Relaxed structures: MgCdZn2Te4

Films of MgCdZn2Te4 with (11-20) faces were cut to different thicknesses. Each has the bulk's composition, and bare surfaces. Indices refer to the conventional cell of the ordered crystal (P3m1). The in-plane lattice was held at the bulk's, and all atoms relaxed.

MgCdZn2Te4 (P3m1), relaxed in r2SCAN+rVV10:
{"group": "P3m1", "cell": {"a": 4.416, "c": 14.675}, "sites": [["Cd", "1c", "2/3", "1/3", 0.4906], ["Mg", "1a", 0, 0, 0.7563], ["Te", "1a", 0, 0, 0.0625], ["Te", "1a", 0, 0, 0.5671], ["Te", "1c", "2/3", "1/3", 0.2993], ["Te", "1c", "2/3", "1/3", 0.8257], ["Zn", "1a", 0, 0, 0.2428], ["Zn", "1c", "2/3", "1/3", 0.0056]]}

The (11-20) surface of MgCdZn2Te4 (P3m1), 4.4 Å film, relaxed in HSE06:
16
Lattice="14.756 0 0 0 7.7216 0 0 0 15.2037" pbc="T T F"
Te 6.247 3.798 6.14
Te 2.517 6.5 6.219
Te 13.733 3.958 6.411
Te 10.134 6.325 6.381
Mg 3.749 4.27 7.183
Zn 0.14 6.147 7.207
Zn 11.296 4.182 7.285
Cd 7.517 6.001 7.261
Zn 11.296 0.321 7.919
Cd 7.517 2.14 7.942
Mg 3.749 0.409 8.021
Zn 0.14 2.287 7.997
Te 13.733 0.098 8.793
Te 10.134 2.464 8.822
Te 2.517 2.639 8.984
Te 6.247 7.659 9.064

The (11-20) surface of MgCdZn2Te4 (P3m1), 4.4 Å film, relaxed in PBEsol:
16
Lattice="14.6266 0 0 0 7.6333 0 0 0 15.2037" pbc="T T F"
Te 6.192 3.751 6.133
Te 2.477 6.436 6.179
Te 13.615 3.928 6.419
Te 10.048 6.224 6.387
Mg 3.714 4.241 7.218
Zn 0.144 6.097 7.21
Zn 11.205 4.112 7.303
Cd 7.455 5.922 7.283
Zn 11.205 0.295 7.901
Cd 7.455 2.106 7.921
Mg 3.714 0.425 7.985
Zn 0.144 2.28 7.994
Te 13.615 0.111 8.785
Te 10.048 2.407 8.816
Te 2.477 2.62 9.025
Te 6.192 7.567 9.071

The (11-20) surface of MgCdZn2Te4 (P3m1), 4.4 Å film, relaxed in r2SCAN:
16
Lattice="14.7337 0 0 0 7.6965 0 0 0 15.2037" pbc="T T F"
Te 6.234 3.776 6.127
Te 2.501 6.491 6.213
Te 13.713 3.951 6.424
Te 10.127 6.299 6.393
Mg 3.739 4.262 7.179
Zn 0.141 6.133 7.206
Zn 11.288 4.167 7.292
Cd 7.509 5.968 7.275
Zn 11.288 0.319 7.912
Cd 7.509 2.12 7.929
Mg 3.739 0.414 8.025
Zn 0.141 2.285 7.998
Te 13.713 0.102 8.78
Te 10.127 2.451 8.81
Te 2.501 2.643 8.99
Te 6.234 7.625 9.077

The (11-20) surface of MgCdZn2Te4 (P3m1), 4.4 Å film, relaxed in r2SCAN+rVV10:
16
Lattice="14.6753 0 0 0 7.6494 0 0 0 15.2037" pbc="T T F"
Te 6.21 3.735 6.117
Te 2.49 6.468 6.201
Te 13.659 3.919 6.413
Te 10.085 6.27 6.382
Mg 3.725 4.244 7.176
Zn 0.141 6.096 7.203
Zn 11.242 4.144 7.288
Cd 7.48 5.92 7.273
Zn 11.242 0.319 7.916
Cd 7.48 2.096 7.931
Mg 3.725 0.419 8.027
Zn 0.141 2.272 8.001
Te 13.659 0.094 8.791
Te 10.085 2.445 8.822
Te 2.49 2.643 9.002
Te 6.21 7.56 9.087

The (11-20) surface of MgCdZn2Te4 (P3m1), 6.6 Å film, relaxed in HSE06:
24
Lattice="14.756 0 0 0 7.7216 0 0 0 17.4074" pbc="T T F"
Te 6.381 3.638 6.175
Te 2.556 6.606 6.26
Te 13.793 3.787 6.427
Te 10.283 6.547 6.399
Mg 3.796 4.252 6.81
Cd 7.622 5.994 6.863
Zn 0.145 6.06 7.004
Zn 11.328 4.269 7.05
Te 13.767 0.042 8.704
Te 2.576 2.636 8.704
Cd 7.193 2.641 8.704
Te 10.144 2.566 8.704
Zn 14.596 2.68 8.704
Te 6.263 7.64 8.704
Mg 3.392 7.66 8.704
Zn 11.024 7.656 8.704
Zn 11.328 4.269 10.357
Zn 0.145 6.06 10.404
Cd 7.622 5.994 10.544
Mg 3.796 4.252 10.597
Te 13.793 3.787 10.98
Te 10.283 6.547 11.008
Te 2.556 6.606 11.148
Te 6.381 3.638 11.233

The (11-20) surface of MgCdZn2Te4 (P3m1), 6.6 Å film, relaxed in PBEsol:
24
Lattice="14.6266 0 0 0 7.6333 0 0 0 17.4074" pbc="T T F"
Te 6.351 3.572 6.179
Te 2.504 6.555 6.247
Te 10.202 6.467 6.425
Te 13.666 3.747 6.452
Mg 3.777 4.226 6.829
Cd 7.571 5.899 6.928
Zn 11.233 4.221 7.116
Zn 0.141 5.989 7.057
Te 13.639 0.068 8.704
Te 10.048 2.503 8.704
Te 2.533 2.613 8.704
Cd 7.133 2.624 8.704
Zn 14.469 2.67 8.704
Mg 3.329 7.558 8.704
Te 6.194 7.558 8.704
Zn 10.939 7.551 8.704
Zn 11.233 4.221 10.291
Zn 0.141 5.989 10.351
Cd 7.571 5.899 10.479
Mg 3.777 4.226 10.578
Te 13.666 3.747 10.955
Te 10.202 6.467 10.983
Te 6.351 3.572 11.228
Te 2.504 6.555 11.16

The (11-20) surface of MgCdZn2Te4 (P3m1), 6.6 Å film, relaxed in r2SCAN:
24
Lattice="14.7337 0 0 0 7.6965 0 0 0 17.4074" pbc="T T F"
Te 6.374 3.615 6.163
Te 2.532 6.587 6.259
Te 13.767 3.784 6.442
Te 10.279 6.521 6.411
Mg 3.788 4.237 6.803
Cd 7.623 5.958 6.89
Zn 0.143 6.04 7.035
Zn 11.32 4.261 7.088
Te 13.744 0.056 8.704
Te 10.131 2.547 8.704
Te 2.564 2.633 8.704
Cd 7.18 2.645 8.704
Zn 14.577 2.683 8.704
Mg 3.377 7.636 8.704
Te 6.245 7.617 8.704
Zn 11.018 7.625 8.704
Zn 11.32 4.261 10.319
Zn 0.143 6.04 10.373
Cd 7.623 5.958 10.517
Mg 3.788 4.237 10.604
Te 13.767 3.784 10.965
Te 10.279 6.521 10.996
Te 2.532 6.587 11.149
Te 6.374 3.615 11.244

The (11-20) surface of MgCdZn2Te4 (P3m1), 6.6 Å film, relaxed in r2SCAN+rVV10:
24
Lattice="14.6753 0 0 0 7.6494 0 0 0 17.4074" pbc="T T F"
Te 6.358 3.576 6.161
Te 2.52 6.561 6.255
Te 13.713 3.749 6.443
Te 10.241 6.494 6.413
Mg 3.778 4.215 6.797
Cd 7.596 5.914 6.901
Zn 0.141 6 7.038
Zn 11.274 4.238 7.094
Te 13.685 0.056 8.704
Te 10.083 2.533 8.704
Te 2.553 2.626 8.704
Cd 7.148 2.63 8.704
Zn 14.52 2.664 8.704
Mg 3.356 7.589 8.704
Te 6.214 7.565 8.704
Zn 10.972 7.583 8.704
Zn 11.274 4.238 10.313
Zn 0.141 6 10.369
Cd 7.596 5.914 10.507
Mg 3.778 4.215 10.61
Te 13.713 3.749 10.964
Te 10.241 6.494 10.994
Te 6.358 3.576 11.246
Te 2.52 6.561 11.152

The (11-20) surface of MgCdZn2Te4 (P3m1), 8.8 Å film, relaxed in HSE06:
32
Lattice="14.756 0 0 0 7.7216 0 0 0 19.611" pbc="T T F"
Te 6.385 3.702 6.062
Te 2.557 6.56 6.183
Te 13.811 3.812 6.44
Te 10.301 6.504 6.402
Mg 3.848 4.279 6.91
Cd 7.654 5.976 6.955
Zn 0.189 6.054 7.084
Zn 11.374 4.272 7.154
Cd 7.299 2.596 8.473
Mg 3.47 7.703 8.518
Zn 14.632 2.627 8.638
Zn 11.061 7.687 8.63
Te 13.779 0.033 8.739
Te 2.582 2.618 8.72
Te 10.183 2.555 8.747
Te 6.3 7.664 8.727
Te 6.3 3.803 10.884
Te 13.779 3.894 10.872
Te 10.183 6.415 10.864
Te 2.582 6.479 10.891
Zn 11.061 3.826 10.981
Zn 14.632 6.488 10.973
Mg 3.47 3.842 11.094
Cd 7.299 6.456 11.138
Zn 11.374 0.411 12.457
Zn 0.189 2.194 12.527
Mg 3.848 0.418 12.701
Cd 7.654 2.115 12.656
Te 10.301 2.643 13.209
Te 13.811 7.673 13.171
Te 2.557 2.7 13.428
Te 6.385 7.563 13.549

The (11-20) surface of MgCdZn2Te4 (P3m1), 8.8 Å film, relaxed in PBEsol:
32
Lattice="14.6266 0 0 0 7.6333 0 0 0 19.611" pbc="T T F"
Te 6.349 3.642 6.077
Te 2.511 6.497 6.167
Te 13.689 3.769 6.487
Te 10.215 6.427 6.45
Mg 3.833 4.256 6.968
Cd 7.599 5.876 7.036
Zn 0.192 5.988 7.133
Zn 11.283 4.227 7.219
Cd 7.248 2.575 8.483
Mg 3.423 7.612 8.505
Te 13.65 0.047 8.746
Te 2.532 2.593 8.744
Zn 14.493 2.607 8.672
Zn 10.969 7.585 8.662
Te 10.096 2.505 8.76
Te 6.244 7.582 8.75
Te 6.244 3.765 10.861
Zn 10.969 3.769 10.949
Te 13.65 3.864 10.865
Te 10.096 6.322 10.851
Te 2.532 6.41 10.867
Zn 14.493 6.423 10.939
Mg 3.423 3.795 11.106
Cd 7.248 6.392 11.128
Zn 11.283 0.411 12.392
Zn 0.192 2.171 12.478
Mg 3.833 0.439 12.643
Cd 7.599 2.06 12.575
Te 13.689 7.586 13.124
Te 10.215 2.61 13.161
Te 2.511 2.68 13.444
Te 6.349 7.459 13.534

The (11-20) surface of MgCdZn2Te4 (P3m1), 8.8 Å film, relaxed in r2SCAN:
32
Lattice="14.7337 0 0 0 7.6965 0 0 0 19.611" pbc="T T F"
Te 6.379 3.682 6.048
Te 2.534 6.541 6.184
Te 10.296 6.481 6.427
Te 13.787 3.804 6.465
Mg 3.84 4.262 6.9
Cd 7.653 5.936 6.99
Zn 0.187 6.033 7.109
Zn 11.366 4.265 7.188
Cd 7.293 2.598 8.469
Mg 3.457 7.677 8.52
Zn 11.053 7.657 8.648
Te 13.757 0.041 8.739
Te 10.174 2.539 8.747
Te 2.566 2.614 8.716
Zn 14.609 2.625 8.654
Te 6.286 7.644 8.732
Te 6.286 3.796 10.879
Te 13.757 3.889 10.872
Te 10.174 6.388 10.864
Te 2.566 6.462 10.895
Zn 11.053 3.808 10.963
Zn 14.609 6.473 10.957
Mg 3.457 3.829 11.091
Cd 7.293 6.446 11.142
Zn 11.366 0.417 12.423
Zn 0.187 2.185 12.502
Cd 7.653 2.088 12.621
Mg 3.84 0.414 12.711
Te 13.787 7.652 13.146
Te 10.296 2.633 13.184
Te 2.534 2.693 13.427
Te 6.379 7.53 13.563

The (11-20) surface of MgCdZn2Te4 (P3m1), 8.8 Å film, relaxed in r2SCAN+rVV10:
32
Lattice="14.6753 0 0 0 7.6494 0 0 0 19.611" pbc="T T F"
Te 6.363 3.646 6.048
Te 2.522 6.513 6.182
Te 10.256 6.452 6.432
Te 13.732 3.77 6.469
Mg 3.831 4.24 6.903
Cd 7.628 5.89 7.014
Zn 0.187 5.993 7.119
Zn 11.322 4.244 7.2
Cd 7.265 2.582 8.471
Mg 3.44 7.634 8.519
Te 13.698 0.039 8.746
Te 2.553 2.606 8.723
Zn 14.549 2.607 8.659
Te 6.258 7.594 8.742
Zn 11.007 7.612 8.654
Te 10.13 2.525 8.755
Te 6.258 3.769 10.869
Te 13.698 3.864 10.865
Te 10.13 6.349 10.856
Te 2.553 6.431 10.888
Zn 11.007 3.787 10.957
Zn 14.549 6.432 10.952
Mg 3.44 3.809 11.093
Cd 7.265 6.407 11.14
Zn 11.322 0.419 12.411
Zn 0.187 2.168 12.492
Cd 7.628 2.065 12.597
Mg 3.831 0.415 12.708
Te 13.732 7.594 13.142
Te 10.256 2.628 13.179
Te 2.522 2.688 13.429
Te 6.363 7.47 13.563

The (11-20) surface of MgCdZn2Te4 (P3m1), 11.0 Å film, relaxed in HSE06:
40
Lattice="14.756 0 0 0 7.7216 0 0 0 21.8147" pbc="T T F"
Te 6.418 3.681 6.052
Te 2.566 6.574 6.183
Te 10.343 6.52 6.425
Te 13.828 3.801 6.463
Mg 3.865 4.279 6.832
Cd 7.685 5.974 6.871
Zn 0.203 6.049 7.078
Zn 11.393 4.275 7.153
Cd 7.319 2.611 8.499
Mg 3.469 7.689 8.543
Te 2.588 2.605 8.619
Te 6.3 7.683 8.591
Te 13.798 0.037 8.734
Te 10.197 2.547 8.73
Zn 14.644 2.628 8.676
Zn 11.091 7.687 8.677
Mg 3.544 3.848 10.907
Te 6.352 3.809 10.907
Zn 11.061 3.857 10.907
Te 13.772 3.87 10.907
Te 10.222 6.44 10.907
Zn 14.643 6.441 10.907
Te 2.575 6.463 10.907
Cd 7.359 6.459 10.907
Te 13.798 0.037 13.081
Te 10.197 2.547 13.085
Zn 14.644 2.628 13.138
Zn 11.091 7.687 13.138
Te 2.588 2.605 13.195
Te 6.3 7.683 13.224
Cd 7.319 2.611 13.316
Mg 3.469 7.689 13.272
Zn 11.393 4.275 14.662
Zn 0.203 6.049 14.736
Cd 7.685 5.974 14.944
Mg 3.865 4.279 14.983
Te 13.828 3.801 15.351
Te 10.343 6.52 15.389
Te 2.566 6.574 15.632
Te 6.418 3.681 15.762

The (11-20) surface of MgCdZn2Te4 (P3m1), 11.0 Å film, relaxed in PBEsol:
40
Lattice="14.6266 0 0 0 7.6333 0 0 0 21.8147" pbc="T T F"
Te 6.388 3.619 6.082
Te 2.517 6.517 6.185
Te 13.703 3.76 6.519
Te 10.261 6.446 6.485
Mg 3.851 4.257 6.884
Cd 7.634 5.877 6.964
Zn 0.206 5.98 7.146
Zn 11.3 4.232 7.236
Cd 7.271 2.589 8.523
Te 2.536 2.579 8.631
Mg 3.42 7.592 8.554
Te 6.243 7.601 8.62
Zn 14.503 2.608 8.714
Zn 11.003 7.589 8.714
Te 13.673 0.049 8.765
Te 10.112 2.5 8.764
Mg 3.513 3.793 10.907
Te 6.311 3.764 10.907
Zn 10.961 3.812 10.907
Te 13.636 3.831 10.907
Te 2.523 6.386 10.907
Cd 7.307 6.39 10.907
Te 10.139 6.36 10.907
Zn 14.499 6.364 10.907
Te 13.673 0.049 13.05
Te 10.112 2.5 13.05
Zn 14.503 2.608 13.101
Zn 11.003 7.589 13.1
Te 2.536 2.579 13.184
Te 6.243 7.601 13.195
Cd 7.271 2.589 13.292
Mg 3.42 7.592 13.261
Zn 11.3 4.232 14.579
Zn 0.206 5.98 14.668
Mg 3.851 4.257 14.931
Cd 7.634 5.877 14.851
Te 13.703 3.76 15.295
Te 10.261 6.446 15.33
Te 2.517 6.517 15.63
Te 6.388 3.619 15.733

The (11-20) surface of MgCdZn2Te4 (P3m1), 11.0 Å film, relaxed in r2SCAN:
40
Lattice="14.7337 0 0 0 7.6965 0 0 0 21.8147" pbc="T T F"
Te 6.411 3.659 6.042
Te 2.54 6.553 6.184
Te 13.802 3.795 6.491
Te 10.338 6.495 6.453
Mg 3.856 4.263 6.825
Cd 7.685 5.933 6.908
Zn 0.201 6.029 7.111
Zn 11.384 4.267 7.196
Cd 7.315 2.61 8.497
Mg 3.455 7.664 8.543
Te 2.573 2.601 8.62
Te 6.284 7.66 8.594
Te 13.777 0.045 8.745
Te 10.189 2.532 8.742
Zn 14.621 2.626 8.691
Zn 11.085 7.658 8.693
Mg 3.537 3.836 10.907
Te 6.343 3.797 10.907
Zn 11.051 3.843 10.907
Te 13.749 3.862 10.907
Te 2.558 6.445 10.907
Cd 7.356 6.445 10.907
Te 10.216 6.416 10.907
Zn 14.619 6.422 10.907
Te 13.777 0.045 13.069
Te 10.189 2.532 13.073
Zn 14.621 2.626 13.124
Zn 11.085 7.658 13.122
Te 2.573 2.601 13.195
Te 6.284 7.66 13.221
Cd 7.315 2.61 13.318
Mg 3.455 7.664 13.271
Zn 11.384 4.267 14.619
Zn 0.201 6.029 14.704
Cd 7.685 5.933 14.907
Mg 3.856 4.263 14.989
Te 13.802 3.795 15.324
Te 10.338 6.495 15.362
Te 2.54 6.553 15.631
Te 6.411 3.659 15.772

The (11-20) surface of MgCdZn2Te4 (P3m1), 11.0 Å film, relaxed in r2SCAN+rVV10:
40
Lattice="14.6753 0 0 0 7.6494 0 0 0 21.8147" pbc="T T F"
Te 6.396 3.621 6.051
Te 2.528 6.525 6.187
Te 13.747 3.76 6.501
Te 10.299 6.468 6.465
Mg 3.848 4.241 6.831
Cd 7.659 5.887 6.936
Zn 0.202 5.988 7.125
Zn 11.34 4.246 7.213
Cd 7.288 2.594 8.509
Mg 3.436 7.617 8.55
Te 2.56 2.593 8.627
Te 6.254 7.611 8.607
Zn 14.561 2.608 8.703
Zn 11.04 7.614 8.705
Te 13.719 0.043 8.756
Te 10.145 2.517 8.754
Mg 3.526 3.815 10.907
Te 6.32 3.772 10.907
Zn 11.004 3.822 10.907
Te 13.689 3.836 10.907
Te 2.542 6.411 10.907
Cd 7.333 6.409 10.907
Te 10.175 6.378 10.907
Zn 14.556 6.378 10.907
Te 13.719 0.043 13.059
Te 10.145 2.517 13.061
Zn 14.561 2.608 13.112
Zn 11.04 7.614 13.11
Te 2.56 2.593 13.187
Te 6.254 7.611 13.208
Cd 7.288 2.594 13.306
Mg 3.436 7.617 13.265
Zn 11.34 4.246 14.601
Zn 0.202 5.988 14.689
Cd 7.659 5.887 14.879
Mg 3.848 4.241 14.984
Te 13.747 3.76 15.314
Te 10.299 6.468 15.349
Te 2.528 6.525 15.628
Te 6.396 3.621 15.764
